Relaxed structures: NaLa2TlTe4

One point defect at a time was put into NaLa2TlTe4: Tl vacancy; La interstitial; Cu interstitial. The perfect cell has 32 atoms. Its lattice was held, and the atoms relaxed.

A neutral Tl vacancy in NaLa2TlTe4 (P2/m), 32-atom cell, relaxed in r2SCAN:
{"group": "C2/m", "cell": {"a": 16.181, "b": 18.666, "c": 9.506, "beta": 124.51}, "sites": [["La", "2c", 0, 0, 0.5], ["La", "2d", 0, 0.5, 0.5], ["La", "4h", 0, 0.2488, 0.5], ["La", "8j", 0.2477, 0.1243, 0.4937], ["Na", "8j", 0.2461, 0.1233, 0.9999], ["Te", "4i", 0.2425, 0.5, 0.733], ["Te", "4i", 0.243, 0, 0.7309], ["Te", "8j", 0.0051, 0.1255, 0.2702], ["Te", "8j", 0.0061, 0.375, 0.2691], ["Te", "8j", 0.2436, 0.2491, 0.7334], ["Tl", "2b", 0, 0.5, 0], ["Tl", "4g", 0, 0.2469, 0]]}

A neutral Tl vacancy in NaLa2TlTe4 (P2/m), 32-atom cell, relaxed in PBEsol:
{"group": "C2/m", "cell": {"a": 15.891, "b": 18.35, "c": 9.343, "beta": 124.44}, "sites": [["La", "2c", 0, 0, 0.5], ["La", "2d", 0, 0.5, 0.5], ["La", "4h", 0, 0.249, 0.5], ["La", "8j", 0.2479, 0.1244, 0.4938], ["Na", "8j", 0.2471, 0.1235, 0], ["Te", "4i", 0.2434, 0.5, 0.7347], ["Te", "4i", 0.2441, 0, 0.7323], ["Te", "8j", 0.0048, 0.1255, 0.2681], ["Te", "8j", 0.0057, 0.375, 0.2664], ["Te", "8j", 0.2446, 0.2489, 0.7352], ["Tl", "2b", 0, 0.5, 0], ["Tl", "4g", 0, 0.2469, 0]]}

A neutral La interstitial in NaLa2TlTe4 (P2/m), 32-atom cell, relaxed in r2SCAN:
33
Lattice="5.3818 0 7.8355 -8.0906 9.3331 -0.0039 -8.0906 -9.3331 -0.0039" pbc="T T T"
Na -8.094 -4.522 0.003
Tl -4.214 2.448 0.012
La -8.222 -9.088 0.073
Tl -11.741 -2.185 0.106
Na -8.523 4.195 0.144
Te -6.814 -6.92 2.007
Te -6.793 -2.263 2.045
Te -2.752 0.067 2.037
Te -2.714 -4.59 2.145
Te -10.799 0.157 2.127
Te -2.754 4.729 2.097
Te -6.833 2.448 2.154
Te -6.826 7.229 2.153
La -9.478 -2.25 3.772
La -5.409 -4.64 3.892
La -1.41 -2.234 3.938
La -5.484 0.056 3.916
La -1.417 2.378 3.865
La -5.421 -9.18 4.001
La -9.494 2.429 4.017
La -5.444 4.82 3.956
Te -8.126 -4.667 5.588
Te -0.07 -4.558 5.749
Te -4.06 -2.253 5.744
Te -0.095 0.101 5.736
Te -4.104 2.381 5.694
Te -8.242 0.023 5.835
Te -4.081 -6.869 5.903
Te -3.987 7.135 5.868
Na -1.183 6.7 7.198
Tl 1.249 -2.283 7.823
Na -2.684 0.086 7.824
Tl -6.772 2.453 7.819

A neutral La interstitial in NaLa2TlTe4 (P2/m), 32-atom cell, relaxed in PBEsol:
33
Lattice="5.283 0 7.7063 -7.9455 9.175 -0.0014 -7.9455 -9.175 -0.0014" pbc="T T T"
Na -7.956 -4.442 0.012
Tl -4.134 2.403 0.018
La -8.07 -8.939 0.077
Tl -11.55 -2.147 0.116
Na -8.355 4.124 0.123
Te -6.673 -6.797 1.962
Te -6.666 -2.233 1.998
Te -2.722 0.055 1.979
Te -2.707 4.638 2.047
Te -2.665 -4.503 2.091
Te -10.614 0.168 2.081
Te -6.696 2.408 2.116
Te -6.691 7.122 2.133
La -9.311 -2.211 3.717
La -5.307 -4.556 3.824
La -1.39 2.324 3.794
La -5.32 -9.006 3.944
La -1.387 -2.191 3.882
La -5.395 0.044 3.851
La -5.343 4.741 3.893
La -9.323 2.394 3.953
Te -7.966 -4.61 5.504
Te -4.041 2.33 5.594
Te -0.062 -4.478 5.674
Te -3.998 -2.218 5.662
Te -0.08 0.101 5.667
Te -4.014 -6.737 5.826
Te -8.085 0.027 5.765
Te -3.942 7.023 5.779
Na -1.194 6.554 7.088
Tl 1.226 -2.247 7.695
Na -2.653 0.089 7.703
Tl -6.644 2.417 7.686

A neutral Cu interstitial in NaLa2TlTe4 (P2/m), 32-atom cell, relaxed in r2SCAN:
33
Lattice="5.3818 0 7.8355 -8.0906 9.3331 -0.0039 -8.0906 -9.3331 -0.0039" pbc="T T T"
Tl -12.193 -2.427 0.044
Tl -4.102 -2.381 0.048
Na -8.097 -0.059 0.042
Na -8.097 4.585 0.042
Na -8.125 -4.681 0.064
Tl -4.128 2.263 0.07
Na -8.125 9.206 0.064
Te -6.735 -7.071 2.104
Te -2.76 -4.787 2.144
Te -10.85 -0.021 2.14
Te -6.808 -2.426 2.152
Te -2.72 -0.071 2.156
Te -6.854 2.263 2.168
Te -2.72 4.596 2.156
Te -6.808 6.951 2.152
Cu -12.196 2.263 2.418
La -9.507 -2.399 3.94
La -1.416 -2.409 3.943
La -5.441 -0.083 3.934
La -1.344 2.263 3.922
La -5.441 4.608 3.934
La -9.527 2.263 4.044
La -5.424 -4.76 4.066
La 2.667 -0.048 4.07
Te -4.027 2.263 5.74
Te -4.06 -2.371 5.808
Te -8.157 -0.122 5.757
Te -0.107 -0.079 5.761
Te -8.157 4.648 5.757
Te -0.107 4.605 5.761
Te -4.06 6.896 5.808
Te -4.051 -7.071 5.972
Tl -6.767 2.263 7.471

A neutral Cu interstitial in NaLa2TlTe4 (P2/m), 32-atom cell, relaxed in PBEsol:
33
Lattice="5.283 0 7.7063 -7.9455 9.175 -0.0014 -7.9455 -9.175 -0.0014" pbc="T T T"
Na -7.982 -4.601 0.054
Tl -11.971 -2.39 0.054
Tl -4.025 -2.336 0.055
Na -7.961 -0.06 0.058
Tl -4.053 2.224 0.063
Na -7.961 4.509 0.058
Na -7.982 9.049 0.054
Te -6.604 -6.951 2.079
Te -2.717 -4.709 2.11
Te -6.684 -2.377 2.105
Te -2.671 -0.061 2.098
Te -10.662 -0.018 2.108
Te -6.718 2.224 2.113
Te -2.671 4.51 2.098
Te -6.684 6.826 2.105
Cu -11.97 2.224 2.339
La -9.343 -2.365 3.88
La -1.397 -2.361 3.882
La -5.339 -0.072 3.874
La -1.315 2.224 3.869
La -5.339 4.521 3.874
La -5.348 -4.646 4
La 2.597 -0.081 4.002
La -9.324 2.224 3.987
Te -4 -2.32 5.736
Te -8.007 -0.134 5.691
Te -0.107 -0.088 5.702
Te -3.944 2.224 5.668
Te -0.107 4.536 5.702
Te -8.007 4.582 5.691
Te -4 6.768 5.736
Te -4.004 -6.951 5.822
Tl -6.635 2.224 7.32
